Crystal record: NiAg3 (Pmm2)

NiAg3 was built from CoAg3 (Pmm2; itself made from PtAu by substitution) by replacing Co by Ni.

Method
GPAW relaxed the cell in PBEsol, with GPAW's PBE PAW data sets, plane waves to 650 eV, Gaussian smearing of 0.1 eV. That geometry also served for r2SCAN (VASP). A copy was also relaxed with the machine-learned potential PET-OMat-S and PBE (VASP).

Computing times, on virtual CPUs of a shared server
Method | k-points | One run
PBEsol (GPAW) | 13×8×7 | 2.1 min on 4 CPUs
PBE (VASP) | 13×8×7 | not given
r2SCAN (VASP) | 13×8×7 | not given
PET-OMat-S | n/a | under 1 s on 1 CPU
One run is the wall time to compute the 4-atom cell from scratch, at fixed geometry with those k-points, plus any analysis of its bands, orbitals and charges, which differs between methods.

The density of states is a broadened average over interpolated bands, and can be 20% or more from the value at the Fermi level itself. The properties listed below are for a state with no moment on Ni. The Fermi velocity is from interpolated bands, which at times puts it 10 to 20% too low.

Properties
Formation energy (eV/atom): PBEsol gives 0.187, PET-OMat-S gives 0.176, PBE gives 0.182
Volume per atom (Å³): PBEsol gives 15.12, PET-OMat-S gives 16.01, PBE gives 16.07
Bulk modulus (GPa): PET-OMat-S gives 107
Density of states at E_F (states/eV per atom): PBEsol gives 0.59, r2SCAN gives 0.53, PBE gives 0.62
Mean Fermi velocity (10⁵ m/s): PBEsol gives 4.5, r2SCAN gives 4.9, PBE gives 4.3

It has no band gap in PBEsol, and the states at the Fermi level are mainly Ni d. With 17×10×10 k-points in place of 13×8×7, PBEsol gives a mean Fermi velocity of 4.9 × 10⁵ m/s.

Stability
At 0 K, PET-OMat-S finds a vibration that is very soft or unstable. In PBEsol it is unstable against its elements.

Structure
data_NiAg3
_symmetry_space_group_name_H-M 'Pmm2'
_symmetry_Int_Tables_number 25
_cell_length_a 2.786
_cell_length_b 4.542
_cell_length_c 4.779
_cell_angle_alpha 90
_cell_angle_beta 90
_cell_angle_gamma 90
loop_
_atom_site_label
_atom_site_fract_x
_atom_site_fract_y
_atom_site_fract_z
Ni1 0 0 0.8355
Ag1 0.5 0 0.3325
Ag2 0.5 0.5 0.9927
Ag3 0 0.5 0.506